Relaxed structures: Sc3HfC2S2

In Sc3HfC2S2, one S atom in 8 (next to 3 Hf and 3 Sc) was replaced by P, Se or Te. All runs used one cell of 32 atoms, in which the atoms and the lattice relaxed.

Sc3HfC2S2 (P3m1), relaxed in PBEsol:
{"group": "P3m1", "cell": {"a": 3.392, "c": 11.846}, "sites": [["C", "1a", 0, 0, 0.1086], ["C", "1a", 0, 0, 0.6039], ["Hf", "1c", "2/3", "1/3", 0.2058], ["S", "1b", "1/3", "2/3", 0.3522], ["S", "1c", "2/3", "1/3", 0.8555], ["Sc", "1b", "1/3", "2/3", 0.7082], ["Sc", "1b", "1/3", "2/3", 0.9996], ["Sc", "1c", "2/3", "1/3", 0.5048]]}

Sc3HfC2S2 (P3m1), relaxed in HSE06:
{"group": "P3m1", "cell": {"a": 3.419, "c": 11.934}, "sites": [["C", "1c", "2/3", "1/3", 0.3961], ["C", "1c", "2/3", "1/3", 0.8917], ["Hf", "1b", "1/3", "2/3", 0.7948], ["S", "1a", 0, 0, 0.6482], ["S", "1b", "1/3", "2/3", 0.1445], ["Sc", "1a", 0, 0, 0.2923], ["Sc", "1a", 0, 0, 0.9997], ["Sc", "1b", "1/3", "2/3", 0.4941]]}

P substituting for S (next to 3 Hf and 3 Sc) in Sc3HfC2S2 (P3m1), 1 in 8, relaxed in r2SCAN:
{"group": "P3m1", "cell": {"a": 6.874, "c": 11.929}, "sites": [["C", "1b", "1/3", "2/3", 0.3954], ["C", "1b", "1/3", "2/3", 0.8909], ["C", "3d", 0.3346, 0.1673, 0.8911], ["C", "3d", 0.3346, 0.1673, 0.3952], ["Hf", "1c", "2/3", "1/3", 0.795], ["Hf", "3d", 0.1651, 0.3303, 0.793], ["P", "1a", 0, 0, 0.6478], ["S", "1c", "2/3", "1/3", 0.1441], ["S", "3d", 0.1665, 0.3331, 0.1443], ["S", "3d", 0.5003, 0.0005, 0.6485], ["Sc", "1a", 0, 0, 0.0002], ["Sc", "1a", 0, 0, 0.2926], ["Sc", "1c", "2/3", "1/3", 0.4947], ["Sc", "3d", 0.0005, 0.5003, 0.9999], ["Sc", "3d", 0.0005, 0.5003, 0.2928], ["Sc", "3d", 0.1655, 0.3311, 0.4969]]}

P substituting for S (next to 3 Hf and 3 Sc) in Sc3HfC2S2 (P3m1), 1 in 8, relaxed in PBEsol:
{"group": "P3m1", "cell": {"a": 6.8, "c": 11.836}, "sites": [["C", "1b", "1/3", "2/3", 0.3952], ["C", "1b", "1/3", "2/3", 0.8916], ["C", "3d", 0.3344, 0.1672, 0.8919], ["C", "3d", 0.3346, 0.1673, 0.3951], ["Hf", "1c", "2/3", "1/3", 0.7944], ["Hf", "3d", 0.1656, 0.3311, 0.7928], ["P", "1a", 0, 0, 0.6469], ["S", "1c", "2/3", "1/3", 0.1442], ["S", "3d", 0.1665, 0.3331, 0.1444], ["S", "3d", 0.5002, 0.0005, 0.648], ["Sc", "1a", 0, 0, 0.0006], ["Sc", "1a", 0, 0, 0.2923], ["Sc", "1c", "2/3", "1/3", 0.4951], ["Sc", "3d", 0.0002, 0.5001, 0.0005], ["Sc", "3d", 0.0003, 0.5002, 0.2922], ["Sc", "3d", 0.1659, 0.3318, 0.4969]]}

P substituting for S (next to 3 Hf and 3 Sc) in Sc3HfC2S2 (P3m1), 1 in 8, relaxed in HSE06:
{"group": "P3m1", "cell": {"a": 6.858, "c": 11.911}, "sites": [["C", "1b", "1/3", "2/3", 0.3954], ["C", "1b", "1/3", "2/3", 0.8918], ["C", "3d", 0.3345, 0.1673, 0.8921], ["C", "3d", 0.3347, 0.1674, 0.395], ["Hf", "1c", "2/3", "1/3", 0.7949], ["Hf", "3d", 0.1652, 0.3304, 0.7931], ["P", "1a", 0, 0, 0.6472], ["S", "1c", "2/3", "1/3", 0.1443], ["S", "3d", 0.1665, 0.3331, 0.1445], ["S", "3d", 0.5003, 0.0006, 0.6481], ["Sc", "1a", 0, 0, 0.2927], ["Sc", "1a", 0, 0, 0.9997], ["Sc", "1c", "2/3", "1/3", 0.4943], ["Sc", "3d", 0.0005, 0.5002, 0.9995], ["Sc", "3d", 0.0005, 0.5003, 0.2929], ["Sc", "3d", 0.1655, 0.3309, 0.4966]]}

Se substituting for S (next to 3 Hf and 3 Sc) in Sc3HfC2S2 (P3m1), 1 in 8, relaxed in r2SCAN:
{"group": "P3m1", "cell": {"a": 6.87, "c": 12.002}, "sites": [["C", "1b", "1/3", "2/3", 0.3943], ["C", "1b", "1/3", "2/3", 0.8927], ["C", "3d", 0.3336, 0.1668, 0.8916], ["C", "3d", 0.3341, 0.1671, 0.3951], ["Hf", "1c", "2/3", "1/3", 0.7956], ["Hf", "3d", 0.1685, 0.3369, 0.7973], ["S", "1c", "2/3", "1/3", 0.1444], ["S", "3d", 0.0008, 0.5004, 0.6494], ["S", "3d", 0.1665, 0.333, 0.1444], ["Sc", "1a", 0, 0, 0.0004], ["Sc", "1a", 0, 0, 0.2919], ["Sc", "1c", "2/3", "1/3", 0.4941], ["Sc", "3d", 0.1686, 0.3371, 0.4922], ["Sc", "3d", 0.5005, 0.001, 0.2912], ["Sc", "3d", 0.5006, 0.0011, 0.0009], ["Se", "1a", 0, 0, 0.6458]]}

Se substituting for S (next to 3 Hf and 3 Sc) in Sc3HfC2S2 (P3m1), 1 in 8, relaxed in PBEsol:
{"group": "P3m1", "cell": {"a": 6.799, "c": 11.899}, "sites": [["C", "1b", "1/3", "2/3", 0.394], ["C", "1b", "1/3", "2/3", 0.8936], ["C", "3d", 0.3336, 0.1668, 0.8923], ["C", "3d", 0.3341, 0.1671, 0.3952], ["Hf", "1c", "2/3", "1/3", 0.7949], ["Hf", "3d", 0.1684, 0.3369, 0.7967], ["S", "1c", "2/3", "1/3", 0.1445], ["S", "3d", 0.0009, 0.5004, 0.6487], ["S", "3d", 0.1665, 0.333, 0.1446], ["Sc", "1a", 0, 0, 0.0008], ["Sc", "1a", 0, 0, 0.2915], ["Sc", "1c", "2/3", "1/3", 0.4947], ["Sc", "3d", 0.1687, 0.3374, 0.4926], ["Sc", "3d", 0.5005, 0.001, 0.2908], ["Sc", "3d", 0.5005, 0.001, 0.0013], ["Se", "1a", 0, 0, 0.6451]]}

Se substituting for S (next to 3 Hf and 3 Sc) in Sc3HfC2S2 (P3m1), 1 in 8, relaxed in HSE06:
{"group": "P3m1", "cell": {"a": 6.853, "c": 11.985}, "sites": [["C", "1b", "1/3", "2/3", 0.3942], ["C", "1b", "1/3", "2/3", 0.8938], ["C", "3d", 0.3335, 0.1668, 0.8927], ["C", "3d", 0.3342, 0.1671, 0.3951], ["Hf", "1c", "2/3", "1/3", 0.7955], ["Hf", "3d", 0.1685, 0.337, 0.7972], ["S", "1c", "2/3", "1/3", 0.1445], ["S", "3d", 0.0009, 0.5004, 0.6491], ["S", "3d", 0.1665, 0.333, 0.1445], ["Sc", "1a", 0, 0, 0.0001], ["Sc", "1a", 0, 0, 0.292], ["Sc", "1c", "2/3", "1/3", 0.4936], ["Sc", "3d", 0.1685, 0.3371, 0.4917], ["Sc", "3d", 0.5005, 0.001, 0.2913], ["Sc", "3d", 0.5006, 0.0013, 0.0006], ["Se", "1a", 0, 0, 0.6455]]}

Te substituting for S (next to 3 Hf and 3 Sc) in Sc3HfC2S2 (P3m1), 1 in 8, relaxed in r2SCAN:
{"group": "P3m1", "cell": {"a": 6.901, "c": 12.101}, "sites": [["C", "1b", "1/3", "2/3", 0.3905], ["C", "1b", "1/3", "2/3", 0.8967], ["C", "3d", 0.3344, 0.1672, 0.8936], ["C", "3d", 0.3357, 0.1678, 0.3931], ["Hf", "1c", "2/3", "1/3", 0.7972], ["Hf", "3d", 0.1711, 0.3423, 0.8015], ["S", "1c", "2/3", "1/3", 0.1443], ["S", "3d", 0.0021, 0.5011, 0.6515], ["S", "3d", 0.1662, 0.3324, 0.1444], ["Sc", "1a", 0, 0, 0.0011], ["Sc", "1a", 0, 0, 0.2911], ["Sc", "1c", "2/3", "1/3", 0.4928], ["Sc", "3d", 0.1719, 0.3438, 0.4873], ["Sc", "3d", 0.5013, 0.0026, 0.0025], ["Sc", "3d", 0.5014, 0.0029, 0.2891], ["Te", "1a", 0, 0, 0.6429]]}

Te substituting for S (next to 3 Hf and 3 Sc) in Sc3HfC2S2 (P3m1), 1 in 8, relaxed in PBEsol:
{"group": "P3m1", "cell": {"a": 6.828, "c": 11.998}, "sites": [["C", "1b", "1/3", "2/3", 0.3898], ["C", "1b", "1/3", "2/3", 0.8978], ["C", "3d", 0.3344, 0.1672, 0.8942], ["C", "3d", 0.3355, 0.1678, 0.3932], ["Hf", "1c", "2/3", "1/3", 0.7965], ["Hf", "3d", 0.1711, 0.3422, 0.8011], ["S", "1c", "2/3", "1/3", 0.1444], ["S", "3d", 0.0023, 0.5012, 0.6507], ["S", "3d", 0.1662, 0.3323, 0.1446], ["Sc", "1a", 0, 0, 0.0015], ["Sc", "1a", 0, 0, 0.2908], ["Sc", "1c", "2/3", "1/3", 0.4935], ["Sc", "3d", 0.1722, 0.3444, 0.4876], ["Sc", "3d", 0.5013, 0.0026, 0.0029], ["Sc", "3d", 0.5014, 0.0028, 0.2887], ["Te", "1a", 0, 0, 0.6422]]}

Te substituting for S (next to 3 Hf and 3 Sc) in Sc3HfC2S2 (P3m1), 1 in 8, relaxed in HSE06:
{"group": "P3m1", "cell": {"a": 6.882, "c": 12.085}, "sites": [["C", "1b", "1/3", "2/3", 0.3905], ["C", "1b", "1/3", "2/3", 0.8978], ["C", "3d", 0.3344, 0.1672, 0.8946], ["C", "3d", 0.3357, 0.1678, 0.393], ["Hf", "1c", "2/3", "1/3", 0.7971], ["Hf", "3d", 0.1712, 0.3424, 0.8014], ["S", "1c", "2/3", "1/3", 0.1444], ["S", "3d", 0.0023, 0.5011, 0.6512], ["S", "3d", 0.1662, 0.3324, 0.1446], ["Sc", "1a", 0, 0, 0.0007], ["Sc", "1a", 0, 0, 0.2912], ["Sc", "1c", "2/3", "1/3", 0.4923], ["Sc", "3d", 0.1718, 0.3436, 0.4868], ["Sc", "3d", 0.5015, 0.0029, 0.0021], ["Sc", "3d", 0.5015, 0.003, 0.2892], ["Te", "1a", 0, 0, 0.6427]]}
